Relaxed structures from a DFT study of interstitial N in MoS2 (P63/mmc)

They can include metastable forms and reference structures, such as a clean host or a free molecule. Learned potentials proposed many of the starting structures, and made any amorphous part.

A periodic cell (Mo18NS36, charge -1), relaxed in DD-RSH-CAM:
55
Lattice="9.5196 0 0 4.7598 8.2442 0 0 0 12.4361" pbc="T T T"
S 1.589 0.908 1.497
S 4.758 0.904 1.499
S 7.93 0.907 1.497
S 3.176 3.66 1.502
S 6.342 3.659 1.503
S 9.519 3.659 1.496
S 4.759 6.403 1.504
S 7.934 6.405 1.499
S 11.101 6.406 1.5
Mo 3.172 1.82 3.026
Mo 6.339 1.818 3.027
Mo 9.515 1.82 3.034
Mo 4.756 4.569 3.037
Mo 7.931 4.574 3.027
Mo 11.099 4.572 3.026
Mo 6.348 7.316 3.027
Mo 9.513 7.316 3.038
Mo 12.683 7.316 3.028
S 1.61 0.896 4.545
S 7.912 0.896 4.546
S 9.52 3.684 4.547
S 4.759 0.908 4.572
S 3.17 3.655 4.571
S 6.35 3.651 4.57
S 4.758 6.409 4.57
S 7.929 6.402 4.572
S 11.104 6.404 4.572
S 9.534 1.852 6.743
S 3.111 1.823 7.892
S 6.402 1.824 7.89
S 7.975 4.542 7.891
S 11.062 4.54 7.893
S 4.761 4.587 7.869
S 9.515 7.331 7.867
S 6.329 7.39 7.891
S 12.71 7.387 7.89
N 9.52 1.839 8.39
Mo 4.76 0.927 9.401
Mo 3.172 3.669 9.401
Mo 6.358 3.668 9.402
Mo 4.764 6.43 9.404
Mo 7.928 6.416 9.408
Mo 11.112 6.418 9.402
Mo 1.552 0.943 9.492
Mo 7.97 0.943 9.485
Mo 9.52 3.628 9.491
S 4.761 4.585 10.926
S 9.519 7.332 10.922
S 3.192 1.846 10.953
S 6.325 1.841 10.95
S 7.918 4.596 10.955
S 11.124 4.595 10.952
S 6.351 7.315 10.956
S 12.686 7.314 10.951
S 9.515 1.833 11.077

A periodic cell (Mo18NS36, charge -3), relaxed in DD-RSH-CAM:
55
Lattice="9.5196 0 0 4.7598 8.2442 0 0 0 12.4361" pbc="T T T"
N 4.703 7.816 0.08
S 4.735 6.749 1.232
S 4.766 0.93 1.641
S 1.611 0.958 1.62
S 7.908 0.96 1.631
S 9.526 3.659 1.616
S 7.921 6.389 1.591
S 11.12 6.393 1.598
S 3.228 3.699 1.655
S 6.305 3.693 1.663
Mo 7.934 4.562 3.148
Mo 11.107 4.564 3.142
Mo 6.305 7.335 3.101
Mo 9.514 7.312 3.123
Mo 12.711 7.338 3.116
Mo 3.171 1.83 3.179
Mo 6.344 1.834 3.192
Mo 9.52 1.833 3.153
Mo 4.771 4.538 3.292
S 7.921 6.414 4.644
S 1.571 0.892 4.678
S 4.758 0.883 4.689
S 7.953 0.901 4.681
S 3.139 3.645 4.726
S 6.404 3.653 4.733
S 9.529 3.666 4.683
S 4.764 6.436 4.66
S 11.106 6.409 4.65
S 7.926 4.575 7.743
S 11.107 4.578 7.742
S 6.337 7.342 7.738
S 9.52 7.349 7.725
S 12.704 7.347 7.734
S 3.168 1.836 7.765
S 6.353 1.83 7.771
S 9.512 1.82 7.768
S 4.757 4.574 7.757
Mo 7.938 6.426 9.245
Mo 11.116 6.433 9.239
Mo 1.587 0.913 9.3
Mo 4.761 0.918 9.29
Mo 7.941 0.902 9.313
Mo 3.173 3.674 9.291
Mo 6.351 3.673 9.294
Mo 9.52 3.672 9.273
Mo 4.76 6.423 9.276
S 3.174 1.835 10.827
S 6.34 1.833 10.83
S 9.523 1.843 10.831
S 4.756 4.59 10.818
S 7.938 4.601 10.808
S 11.099 4.605 10.807
S 6.345 7.314 10.822
S 9.523 7.323 10.81
S 12.712 7.314 10.855
